Relaxed structures: Sr2ZnMoO6

In Sr2ZnMoO6, every Zn atom was replaced by Mg, Cd or Hg. Each began in the structure of Sr2ZnMoO6, and the atoms and the lattice relaxed within its symmetry.

Sr2ZnMoO6 (I4/m), relaxed in HSE06:
{"group": "I4/m", "cell": {"a": 5.563, "c": 8.003}, "sites": [["Mo", "2b", 0, 0, 0.5], ["O", "4e", 0, 0, 0.2622], ["O", "8h", 0.1961, 0.7207, 0.5], ["Sr", "4d", 0, 0.5, 0.25], ["Zn", "2a", 0, 0, 0]]}

Sr2ZnMoO6 (I4/m), relaxed in r2SCAN+D3(BJ):
{"group": "I4/m", "cell": {"a": 5.541, "c": 7.998}, "sites": [["Mo", "2b", 0, 0, 0.5], ["O", "4e", 0, 0, 0.2604], ["O", "8h", 0.1979, 0.718, 0.5], ["Sr", "4d", 0, 0.5, 0.25], ["Zn", "2a", 0, 0, 0]]}

Sr2MgMoO6 (I4/m), relaxed in HSE06:
{"group": "I4/m", "cell": {"a": 5.552, "c": 7.939}, "sites": [["Mg", "2a", 0, 0, 0], ["Mo", "2b", 0, 0, 0.5], ["O", "4e", 0, 0, 0.2602], ["O", "8h", 0.2046, 0.7257, 0.5], ["Sr", "4d", 0, 0.5, 0.25]]}

Sr2MgMoO6 (I4/m), relaxed in r2SCAN:
{"group": "I4/m", "cell": {"a": 5.559, "c": 7.958}, "sites": [["Mg", "2a", 0, 0, 0], ["Mo", "2b", 0, 0, 0.5], ["O", "4e", 0, 0, 0.259], ["O", "8h", 0.2057, 0.7241, 0.5], ["Sr", "4d", 0, 0.5, 0.25]]}

Sr2MgMoO6 (I4/m), relaxed in r2SCAN+D3(BJ):
{"group": "I4/m", "cell": {"a": 5.538, "c": 7.933}, "sites": [["Mg", "2a", 0, 0, 0], ["Mo", "2b", 0, 0, 0.5], ["O", "4e", 0, 0, 0.2586], ["O", "8h", 0.2057, 0.7233, 0.5], ["Sr", "4d", 0, 0.5, 0.25]]}

Sr2CdMoO6 (I4/m), unstable to distortion according to a learned potential, relaxed in PBEsol:
{"group": "I4/m", "cell": {"a": 5.679, "c": 8.288}, "sites": [["Cd", "2a", 0, 0, 0], ["Mo", "2b", 0, 0, 0.5], ["O", "4e", 0, 0, 0.2686], ["O", "8h", 0.1613, 0.7047, 0.5], ["Sr", "4d", 0, 0.5, 0.25]]}

Sr2CdMoO6 (I4/m), unstable to distortion according to a learned potential, relaxed in r2SCAN:
{"group": "I4/m", "cell": {"a": 5.71, "c": 8.32}, "sites": [["Cd", "2a", 0, 0, 0], ["Mo", "2b", 0, 0, 0.5], ["O", "4e", 0, 0, 0.2691], ["O", "8h", 0.1641, 0.7081, 0.5], ["Sr", "4d", 0, 0.5, 0.25]]}

Sr2CdMoO6 (I4/m), unstable to distortion according to a learned potential, relaxed in r2SCAN+D3(BJ):
{"group": "I4/m", "cell": {"a": 5.686, "c": 8.304}, "sites": [["Cd", "2a", 0, 0, 0], ["Mo", "2b", 0, 0, 0.5], ["O", "4e", 0, 0, 0.2689], ["O", "8h", 0.1638, 0.707, 0.5], ["Sr", "4d", 0, 0.5, 0.25]]}

Sr2HgMoO6 (I4/m), unstable to distortion according to a learned potential, relaxed in PBEsol:
{"group": "I4/m", "cell": {"a": 5.736, "c": 8.377}, "sites": [["Hg", "2a", 0, 0, 0], ["Mo", "2b", 0, 0, 0.5], ["O", "4e", 0, 0, 0.2712], ["O", "8h", 0.1488, 0.7021, 0.5], ["Sr", "4d", 0, 0.5, 0.25]]}

Sr2HgMoO6 (I4/m), unstable to distortion according to a learned potential, relaxed in r2SCAN:
{"group": "I4/m", "cell": {"a": 5.764, "c": 8.422}, "sites": [["Hg", "2a", 0, 0, 0], ["Mo", "2b", 0, 0, 0.5], ["O", "4e", 0, 0, 0.272], ["O", "8h", 0.1512, 0.7048, 0.5], ["Sr", "4d", 0, 0.5, 0.25]]}

Sr2HgMoO6 (I4/m), unstable to distortion according to a learned potential, relaxed in r2SCAN+D3(BJ):
{"group": "I4/m", "cell": {"a": 5.735, "c": 8.416}, "sites": [["Hg", "2a", 0, 0, 0], ["Mo", "2b", 0, 0, 0.5], ["O", "4e", 0, 0, 0.272], ["O", "8h", 0.1511, 0.7036, 0.5], ["Sr", "4d", 0, 0.5, 0.25]]}

Sr2CdMoO6 (I4/m), held on the lattice of Sr2ZnMoO6, relaxed in HSE06:
{"group": "I4/m", "cell": {"a": 5.563, "c": 8.002}, "sites": [["Cd", "2a", 0, 0, 0], ["Mo", "2b", 0, 0, 0.5], ["O", "4e", 0, 0, 0.2666], ["O", "8h", 0.1634, 0.705, 0.5], ["Sr", "4d", 0, 0.5, 0.25]]}

Sr2CdMoO6 (I4/m), held on the lattice of Sr2ZnMoO6, relaxed in PBEsol:
{"group": "I4/m", "cell": {"a": 5.533, "c": 8.002}, "sites": [["Cd", "2a", 0, 0, 0], ["Mo", "2b", 0, 0, 0.5], ["O", "4e", 0, 0, 0.2652], ["O", "8h", 0.161, 0.6996, 0.5], ["Sr", "4d", 0, 0.5, 0.25]]}

Sr2CdMoO6 (I4/m), held on the lattice of Sr2ZnMoO6, relaxed in r2SCAN:
{"group": "I4/m", "cell": {"a": 5.562, "c": 8.019}, "sites": [["Cd", "2a", 0, 0, 0], ["Mo", "2b", 0, 0, 0.5], ["O", "4e", 0, 0, 0.2656], ["O", "8h", 0.1639, 0.703, 0.5], ["Sr", "4d", 0, 0.5, 0.25]]}

Sr2CdMoO6 (I4/m), held on the lattice of Sr2ZnMoO6, relaxed in r2SCAN+D3(BJ):
{"group": "I4/m", "cell": {"a": 5.541, "c": 7.999}, "sites": [["Cd", "2a", 0, 0, 0], ["Mo", "2b", 0, 0, 0.5], ["O", "4e", 0, 0, 0.2654], ["O", "8h", 0.1636, 0.7021, 0.5], ["Sr", "4d", 0, 0.5, 0.25]]}
